Computed properties of Cr3MnSe4 (P2/m)

This crystal was derived from Cr3MnTe4 (Pm; itself made from CrTe by substitution) by replacing Te by Se.

Method
The geometry is from PBEsol (Quantum ESPRESSO, 40 Ry cutoff) under symmetry constraints. Single-point runs followed with r2SCAN (VASP). Values from the machine-learned potential PET-OMat-S follow a separate relaxation.

Computing times, on virtual CPUs of a shared server
Method | k-points | One run
PBEsol (Quantum ESPRESSO) | 6×9×5 | 5.8 min on 8 CPUs
r2SCAN (VASP) | 6×9×5 | not given
PET-OMat-S | n/a | under 1 s on 1 CPU
One run is the wall time to compute the 8-atom cell from scratch, at fixed geometry with those k-points, plus any analysis of its bands, orbitals and charges, which differs between methods.

The formation energy's elemental references include antiferromagnetic fcc Mn. Bulk Cr3MnSe4 was computed with parallel spins. At its relaxed geometry under PBEsol, one antiparallel start ends about 25 meV per magnetic atom lower, so the moment, gap and stability given are not the ground state's.

Structure
{"space_group": "P2/m (No. 10)", "abc_angstrom": [5.83, 3.702, 6.417], "angles": [90, 90.05, 90], "sites": [["Cr", "1h", 0.5, 0.5, 0.5], ["Cr", "1f", 0, 0.5, 0.5], ["Cr", "1d", 0.5, 0, 0], ["Mn", "1a", 0, 0, 0], ["Se", "2n", 0.7439, 0.5, 0.1693], ["Se", "2m", 0.2518, 0, 0.3358]]}

Stability
At 0 K, PET-OMat-S finds no imaginary vibration in a supercell of 64 atoms.

Properties
Property | PBEsol | PET-OMat-S | r2SCAN
Formation energy (eV/atom) | −0.268 | −0.309 | n/a
Spin moment per atom (μB) | 1.79 | n/a | 1.96
Volume per atom (Å³) | 17.31 | 19.26 | n/a
Bulk modulus (GPa) | n/a | 44 | n/a

It has no band gap in PBEsol, and the states at the Fermi level are mainly Cr d.